Computed properties of CuAgCdPbSe2Te2 (P1)

CuAgCdPbSe2Te2 was modelled from Ag2CdGeSe2Te2 (C2) by replacing 50% of the Ag by Cu in an ordered pattern, then replacing Ge by Pb.

We optimised the atoms and lattice with plane-wave r2SCAN in VASP. For comparison we relaxed it with PBEsol (GPAW) and the machine-learned potential PET-MAD-S 1.6.

Computing times, on virtual CPUs of a shared Intel Xeon server
Method | k-points | One run
r2SCAN (VASP) | 7×7×6 | not given
r2SCAN (GPAW) | 7×7×6 | 9.7 min on 8 CPUs
PBEsol (GPAW) | 7×7×6 | 3.9 min on 8 CPUs
PET-MAD-S 1.6 | n/a | under 1 s on 1 CPU
One run is the wall time to compute the 8-atom cell from scratch, at fixed geometry with those k-points, plus any analysis of its bands, orbitals and charges, which differs between methods.

The density of states is a broadened average over interpolated bands, and can be 20% or more from the value at the Fermi level itself.

data_CuAgCdPbSe2Te2
_symmetry_space_group_name_H-M 'P1'
_symmetry_Int_Tables_number 1
_cell_length_a 6.266
_cell_length_b 6.266
_cell_length_c 7.492
_cell_angle_alpha 65.6
_cell_angle_beta 65.7
_cell_angle_gamma 89.98
loop_
_atom_site_label
_atom_site_fract_x
_atom_site_fract_y
_atom_site_fract_z
Pb1 0.9746 0.5025 0.9997
Se1 0.6193 0.6357 0.2731
Se2 0.8617 0.3934 0.7264
Cu1 0.7487 0.7237 0.4998
Ag1 0.2497 0.2732 0.5
Cd1 0.5107 0.0027 0.0002
Te1 0.0922 0.0913 0.2845
Te2 0.406 0.8775 0.7162

At 0 K, PET-MAD-S 1.6 finds no imaginary vibration in a supercell of 64 atoms.

Formation energy (eV/atom): r2SCAN gives −0.295, PBEsol gives −0.174, PET-MAD-S 1.6 gives −0.296
Volume per atom (Å³): r2SCAN gives 29.87, PBEsol gives 28.87, PET-MAD-S 1.6 gives 29.91
Bulk modulus (GPa): PET-MAD-S 1.6 gives 44
Density of states at E_F (states/eV per atom): r2SCAN gives 0.21, PBEsol gives 0.25

It has no band gap in r2SCAN, and the states at the Fermi level are mainly Te p, Se p and Cu d.